Relaxed structures: CaSnN2

Films of CaSnN2 were cut with (10-10) or (11-20) faces. Each has the bulk's composition, and bare surfaces. Indices refer to the conventional cell of the ordered crystal (R-3m). The in-plane lattice was held at the bulk's, and all atoms relaxed.

CaSnN2 (R-3m), relaxed in r2SCAN (VASP):
{"group": "R-3m", "cell": {"a": 3.314, "c": 16.575}, "sites": [["Ca", "3a", 0, 0, 0], ["N", "6c", 0, 0, 0.2391], ["Sn", "3b", 0, 0, 0.5]]}

CaSnN2 (R-3m), relaxed in PBEsol (VASP):
{"group": "R-3m", "cell": {"a": 3.307, "c": 16.463}, "sites": [["Ca", "3a", 0, 0, 0], ["N", "6c", 0, 0, 0.2399], ["Sn", "3b", 0, 0, 0.5]]}

The (10-10) surface of CaSnN2 (R-3m), 9.5 Å film, relaxed in r2SCAN (VASP):
40
Lattice="3.3141 0 0 0 16.5752 0 0 0 21.5912" pbc="T T F"
Ca 1.657 5.719 6.533
N 1.657 2.034 6.579
Sn 1.657 13.961 6.564
N 1.657 9.642 6.696
Ca 0 11.135 7.228
N 0 6.899 7.456
N 0 15.034 7.523
Sn 0 2.782 7.604
Ca 1.657 0.09 8.199
Sn 1.657 8.263 8.246
N 1.657 4.082 8.406
N 1.657 12.649 8.388
N 0 9.467 9.284
N 0 1.593 9.419
Ca 0 5.547 9.397
Sn 0 13.842 9.397
N 1.657 7.098 10.303
Ca 1.657 11.041 10.25
N 1.657 15.03 10.328
Sn 1.657 2.743 10.454
Sn 0 8.307 11.137
Ca 0 0.009 11.341
N 0 3.952 11.288
N 0 12.596 11.264
Ca 1.657 5.503 12.194
N 1.657 9.457 12.172
Sn 1.657 13.783 12.195
N 1.657 1.584 12.307
N 0 6.968 13.185
N 0 14.976 13.203
Sn 0 2.787 13.346
Ca 0 10.96 13.393
Sn 1.657 8.268 13.987
N 1.657 4.151 14.135
N 1.657 12.592 14.068
Ca 1.657 16.49 14.363
N 0 1.408 14.896
N 0 9.016 15.013
Sn 0 13.664 15.027
Ca 0 5.331 15.059

The (10-10) surface of CaSnN2 (R-3m), 9.5 Å film, relaxed in PBEsol (VASP):
40
Lattice="3.3067 0 0 0 16.4636 0 0 0 21.5912" pbc="T T F"
N 1.653 2.01 6.586
Ca 1.653 5.67 6.559
Sn 1.653 13.861 6.569
N 1.653 9.591 6.729
Ca 0 11.055 7.267
N 0 6.835 7.464
N 0 14.943 7.53
Sn 0 2.767 7.604
Ca 1.653 0.095 8.196
Sn 1.653 8.201 8.266
N 1.653 4.068 8.422
N 1.653 12.549 8.395
N 0 9.418 9.299
N 0 1.568 9.417
Ca 0 5.506 9.404
Sn 0 13.751 9.4
N 1.653 7.04 10.302
Ca 1.653 10.963 10.263
N 1.653 14.939 10.327
Sn 1.653 2.726 10.441
Sn 0 8.25 11.15
Ca 0 0.012 11.328
N 0 3.935 11.289
N 0 12.5 11.264
Ca 1.653 5.469 12.187
N 1.653 9.407 12.174
Sn 1.653 13.688 12.191
N 1.653 1.557 12.293
N 0 6.908 13.169
N 0 14.891 13.196
Sn 0 2.774 13.325
Ca 0 10.881 13.395
Sn 1.653 8.209 13.988
N 1.653 4.14 14.128
N 1.653 12.496 14.061
Ca 1.653 16.384 14.324
N 0 1.384 14.862
Ca 0 5.306 15.032
N 0 8.966 15.005
Sn 0 13.578 15.022

The (11-20) surface of CaSnN2 (R-3m), 13.2 Å film, relaxed in r2SCAN (VASP):
32
Lattice="5.847 0.0081 0 -1.886 5.4215 0 0 0 24.5736" pbc="T T F"
Ca -0.943 2.711 6.339
N 1.251 1.297 6.53
N 2.71 4.133 6.53
Sn 2.924 0.004 6.709
Sn 1.981 2.715 8.026
Ca 0 0 8.066
N 3.813 1.394 8.095
N 0.148 4.035 8.095
N 1.2 1.4 9.798
Ca -0.943 2.711 9.775
N 2.761 4.03 9.798
Sn 2.924 0.004 9.876
Ca 0 0 11.448
Sn 1.981 2.715 11.424
N 3.751 1.31 11.463
N 0.21 4.12 11.463
Sn 2.924 0.004 13.149
N 1.153 1.409 13.11
Ca -0.943 2.711 13.125
N 2.808 4.02 13.11
Sn 1.981 2.715 14.698
Ca 0 0 14.799
N 3.704 1.319 14.775
N 0.257 4.111 14.775
Sn 2.924 0.004 16.548
N 1.091 1.324 16.479
Ca -0.943 2.711 16.508
N 2.87 4.105 16.479
Sn 1.981 2.715 17.864
N 3.653 1.422 18.044
N 0.308 4.007 18.044
Ca 0 0 18.235

The (11-20) surface of CaSnN2 (R-3m), 13.2 Å film, relaxed in PBEsol (VASP):
32
Lattice="5.8104 -0.0001 0 -1.8818 5.4094 0 0 0 24.5736" pbc="T T F"
Ca -0.941 2.705 6.371
N 1.235 1.289 6.537
N 2.693 4.12 6.537
Sn 2.905 0 6.718
Sn 1.964 2.705 8.031
Ca 0 0 8.074
N 3.805 1.391 8.1
N 0.123 4.018 8.1
N 1.18 1.391 9.802
Ca -0.941 2.705 9.781
N 2.749 4.019 9.802
Sn 2.905 0 9.878
Ca 0 0 11.45
Sn 1.964 2.705 11.426
N 3.738 1.305 11.464
N 0.191 4.104 11.464
Sn 2.905 0 13.148
N 1.131 1.399 13.11
Ca -0.941 2.705 13.124
N 2.797 4.01 13.11
Sn 1.964 2.705 14.696
Ca 0 0 14.793
N 3.689 1.314 14.772
N 0.239 4.095 14.772
Sn 2.905 0 16.543
N 1.064 1.314 16.474
Ca -0.941 2.705 16.5
N 2.865 4.096 16.474
Sn 1.964 2.705 17.855
N 3.634 1.415 18.037
N 0.295 3.994 18.037
Ca 0 0 18.203
